Relaxed structures: ZrMo2O8

The amount of Au in ZrMo2O8 was varied, by putting it in place of one Mo atom in cells of 33 and 22 atoms. In each cell the atoms and the lattice relaxed.

Au substituting for Mo in ZrMo2O8 (P-3m1), 16.7% Au, spin-polarized, relaxed in r2SCAN+D3(BJ) (VASP):
{"group": "R3", "cell": {"a": 10.077, "c": 18.232}, "sites": [["Au", "3a", 0, 0, 0.2159], ["Mo", "3a", 0, 0, 0.5689], ["Mo", "3a", 0, 0, 0.9021], ["Mo", "9b", 0.0021, 0.3395, 0.4325], ["O", "3a", 0, 0, 0.1174], ["O", "3a", 0, 0, 0.4755], ["O", "3a", 0, 0, 0.8085], ["O", "9b", 0.0005, 0.5036, 0.3963], ["O", "9b", 0.0032, 0.8341, 0.9344], ["O", "9b", 0.0036, 0.499, 0.7347], ["O", "9b", 0.0047, 0.847, 0.2755], ["O", "9b", 0.0142, 0.3369, 0.8594], ["O", "9b", 0.1669, 0.8302, 0.4039], ["O", "9b", 0.1693, 0.6738, 0.2677], ["Zr", "9b", 0.0083, 0.6668, 0.9994]]}

Au substituting for Mo in ZrMo2O8 (P-3m1), 16.7% Au, spin-polarized, relaxed in rev-vdW-DF2 (VASP):
{"group": "R3", "cell": {"a": 10.124, "c": 18.541}, "sites": [["Au", "3a", 0, 0, 0.2168], ["Mo", "3a", 0, 0, 0.5701], ["Mo", "3a", 0, 0, 0.9032], ["Mo", "9b", 0.002, 0.3396, 0.4315], ["O", "3a", 0, 0, 0.1192], ["O", "3a", 0, 0, 0.4777], ["O", "3a", 0, 0, 0.8106], ["O", "9b", 0.0004, 0.5039, 0.3958], ["O", "9b", 0.0034, 0.8341, 0.9352], ["O", "9b", 0.004, 0.4991, 0.7338], ["O", "9b", 0.0043, 0.8462, 0.2763], ["O", "9b", 0.0139, 0.3371, 0.8573], ["O", "9b", 0.1671, 0.8304, 0.403], ["O", "9b", 0.1691, 0.6735, 0.2687], ["Zr", "9b", 0.0085, 0.6669, 0.9993]]}
